Relaxed structures: SrTiO3

A uniaxial stress strained SrTiO3 along [1-100]. Positive strain is tensile. Indices refer to the conventional cell of the ordered crystal (P63/mmc). The atoms and the rest of the lattice relaxed, so that the only stress is the imposed one.

SrTiO3 (P63/mmc), unstable to distortion according to a learned potential, relaxed in r2SCAN:
{"group": "P6_3/mmc", "cell": {"a": 5.576, "c": 13.744}, "sites": [["O", "6h", 0.0224, 0.5112, 0.75], ["O", "12k", 0.1644, 0.3289, 0.582], ["Sr", "2b", 0, 0, 0.25], ["Sr", "4f", "1/3", "2/3", 0.1037], ["Ti", "2a", 0, 0, 0], ["Ti", "4f", "1/3", "2/3", 0.6532]]}

SrTiO3 (P63/mmc), -1% uniaxial strain along [1-100], relaxed in r2SCAN:
{"group": "Cmcm", "cell": {"a": 5.597, "b": 9.561, "c": 13.765}, "sites": [["O", "4c", 0, 0.4916, 0.25], ["O", "8f", 0, 0.1719, 0.0762], ["O", "8g", 0.2303, 0.2547, 0.25], ["O", "16h", 0.2451, 0.0763, 0.5848], ["Sr", "4c", 0, 0.0027, 0.25], ["Sr", "8f", 0, 0.3303, 0.6035], ["Ti", "4a", 0, 0, 0], ["Ti", "8f", 0, 0.3364, 0.1533]]}

SrTiO3 (P63/mmc), -1% uniaxial strain along [1-100], relaxed in PBEsol:
{"group": "Cmcm", "cell": {"a": 5.575, "b": 9.516, "c": 13.707}, "sites": [["O", "4c", 0, 0.4934, 0.25], ["O", "8f", 0, 0.176, 0.0731], ["O", "8g", 0.2305, 0.254, 0.25], ["O", "16h", 0.2441, 0.0728, 0.5866], ["Sr", "4c", 0, 0.0037, 0.25], ["Sr", "8f", 0, 0.3293, 0.6046], ["Ti", "4a", 0, 0, 0], ["Ti", "8f", 0, 0.3377, 0.1533]]}

SrTiO3 (P63/mmc), +1% uniaxial strain along [1-100], relaxed in r2SCAN:
{"group": "Cmcm", "cell": {"a": 5.553, "b": 9.754, "c": 13.714}, "sites": [["O", "4c", 0, 0.4855, 0.75], ["O", "8f", 0, 0.1559, 0.5885], ["O", "8g", 0.2364, 0.2568, 0.75], ["O", "16h", 0.2484, 0.089, 0.0786], ["Sr", "4c", 0, 0.0048, 0.25], ["Sr", "8f", 0, 0.3371, 0.104], ["Ti", "4a", 0, 0, 0], ["Ti", "8f", 0, 0.3295, 0.6529]]}

SrTiO3 (P63/mmc), +1% uniaxial strain along [1-100], relaxed in PBEsol:
{"group": "Cmcm", "cell": {"a": 5.521, "b": 9.708, "c": 13.65}, "sites": [["O", "4c", 0, 0.4848, 0.75], ["O", "8f", 0, 0.15, 0.5928], ["O", "8g", 0.2399, 0.2568, 0.75], ["O", "16h", 0.2492, 0.0938, 0.0763], ["Sr", "4c", 0, 0.0084, 0.25], ["Sr", "8f", 0, 0.3389, 0.1047], ["Ti", "4a", 0, 0, 0], ["Ti", "8f", 0, 0.3273, 0.6528]]}

SrTiO3 (P63/mmc), +2% uniaxial strain along [1-100], relaxed in r2SCAN:
{"group": "Cmcm", "cell": {"a": 5.538, "b": 9.851, "c": 13.681}, "sites": [["O", "4c", 0, 0.4838, 0.75], ["O", "8f", 0, 0.154, 0.5899], ["O", "8g", 0.2378, 0.2578, 0.75], ["O", "16h", 0.2488, 0.0903, 0.0777], ["Sr", "4c", 0, 0.0076, 0.25], ["Sr", "8f", 0, 0.339, 0.1043], ["Ti", "4a", 0, 0, 0], ["Ti", "8f", 0, 0.3281, 0.6526]]}

SrTiO3 (P63/mmc), +2% uniaxial strain along [1-100], relaxed in PBEsol:
{"group": "Cmcm", "cell": {"a": 5.506, "b": 9.804, "c": 13.613}, "sites": [["O", "4c", 0, 0.4833, 0.75], ["O", "8f", 0, 0.149, 0.5937], ["O", "8g", 0.2411, 0.2578, 0.75], ["O", "16h", 0.2496, 0.0942, 0.0759], ["Sr", "4c", 0, 0.0114, 0.25], ["Sr", "8f", 0, 0.341, 0.1052], ["Ti", "4a", 0, 0, 0], ["Ti", "8f", 0, 0.3261, 0.6525]]}

SrTiO3 (P63/mmc), +2% uniaxial strain along [1-100], other dimensions held, relaxed in r2SCAN:
{"group": "Cmcm", "cell": {"a": 5.576, "b": 9.851, "c": 13.744}, "sites": [["O", "4c", 0, 0.4845, 0.75], ["O", "8f", 0, 0.1566, 0.588], ["O", "8g", 0.2355, 0.2577, 0.75], ["O", "16h", 0.2483, 0.0882, 0.0789], ["Sr", "4c", 0, 0.0055, 0.25], ["Sr", "8f", 0, 0.3375, 0.1045], ["Ti", "4a", 0, 0, 0], ["Ti", "8f", 0, 0.3295, 0.6527]]}

SrTiO3 (P63/mmc), +2% uniaxial strain along [1-100], other dimensions held, relaxed in PBEsol:
{"group": "Cmcm", "cell": {"a": 5.549, "b": 9.804, "c": 13.694}, "sites": [["O", "4c", 0, 0.484, 0.75], ["O", "8f", 0, 0.1516, 0.5918], ["O", "8g", 0.2386, 0.2578, 0.75], ["O", "16h", 0.249, 0.0921, 0.0771], ["Sr", "4c", 0, 0.0091, 0.25], ["Sr", "8f", 0, 0.3395, 0.1058], ["Ti", "4a", 0, 0, 0], ["Ti", "8f", 0, 0.3276, 0.6526]]}
